Relaxed structures: OsB2

One point defect at a time was put into OsB2: B vacancy; Os vacancy. The perfect cell has 24 atoms. Its lattice was held, and the atoms relaxed.

A neutral B vacancy in OsB2 (Pmmn), 24-atom cell, relaxed in r2SCAN (VASP):
23
Lattice="0 4.6948 4.0811 0 -4.6948 4.0811 5.7617 0 4.0811" pbc="T T T"
B 0 -0.937 1.499
B 0 0.972 1.482
B 1.429 -1.426 2.616
B 1.428 1.454 2.6
Os 0 0.036 3.458
Os 2.883 0.006 3.465
Os 1.478 -2.382 4.682
Os 1.412 2.346 4.707
B 0 0.871 5.546
B 2.882 -3.774 5.57
B 2.845 -0.932 5.575
B 2.879 0.92 5.57
B 2.917 3.763 5.575
B 4.352 -3.295 6.663
B 1.368 -1.396 6.653
B 4.333 -1.426 6.697
B 1.41 1.4 6.663
B 4.334 1.454 6.682
B 4.394 3.299 6.653
Os 2.879 0.006 7.546
Os 0 -0.011 7.585
Os 4.284 -2.382 8.763
Os 4.349 2.346 8.788

A neutral B vacancy in OsB2 (Pmmn), 24-atom cell, relaxed in PBE (VASP):
23
Lattice="0 4.7013 4.0955 0 -4.7013 4.0955 5.7765 0 4.0955" pbc="T T T"
B 0 -0.936 1.508
B 0 0.968 1.491
B 1.433 -1.43 2.621
B 1.431 1.458 2.606
Os 0 0.033 3.477
Os 2.892 0.006 3.482
Os 1.478 -2.383 4.694
Os 1.418 2.35 4.718
B 2.889 -3.781 5.594
B 2.854 -0.931 5.599
B 0 0.868 5.569
B 2.887 0.921 5.594
B 2.923 3.77 5.599
B 4.363 -3.297 6.682
B 1.371 -1.4 6.673
B 4.344 -1.43 6.717
B 1.413 1.405 6.682
B 4.345 1.458 6.701
B 4.405 3.302 6.673
Os 0 -0.009 7.615
Os 2.884 0.006 7.578
Os 4.299 -2.383 8.79
Os 4.359 2.35 8.813

A neutral Os vacancy in OsB2 (Pmmn), 24-atom cell, relaxed in r2SCAN (VASP):
{"group": "Fmm2", "cell": {"a": 9.39, "b": 11.523, "c": 8.162}, "sites": [["B", "8d", 0.0898, 0, 0.3244], ["B", "8d", 0.0996, 0, 0.8128], ["B", "16e", 0.0995, 0.2497, 0.3184], ["B", "16e", 0.1485, 0.1145, 0.6803], ["B", "16e", 0.1529, 0.1227, 0.182], ["Os", "4a", 0, 0, 0.0695], ["Os", "8c", 0, 0.2453, 0.5764], ["Os", "16e", 0.2479, 0.1249, 0.4257]]}

A neutral Os vacancy in OsB2 (Pmmn), 24-atom cell, relaxed in PBE (VASP):
{"group": "Fmm2", "cell": {"a": 9.403, "b": 11.553, "c": 8.191}, "sites": [["B", "8d", 0.0902, 0, 0.3232], ["B", "8d", 0.0989, 0, 0.8124], ["B", "16e", 0.0993, 0.2498, 0.318], ["B", "16e", 0.1485, 0.1146, 0.6809], ["B", "16e", 0.1533, 0.1228, 0.1824], ["Os", "4a", 0, 0, 0.0693], ["Os", "8c", 0, 0.2454, 0.5758], ["Os", "16e", 0.2479, 0.1249, 0.4263]]}
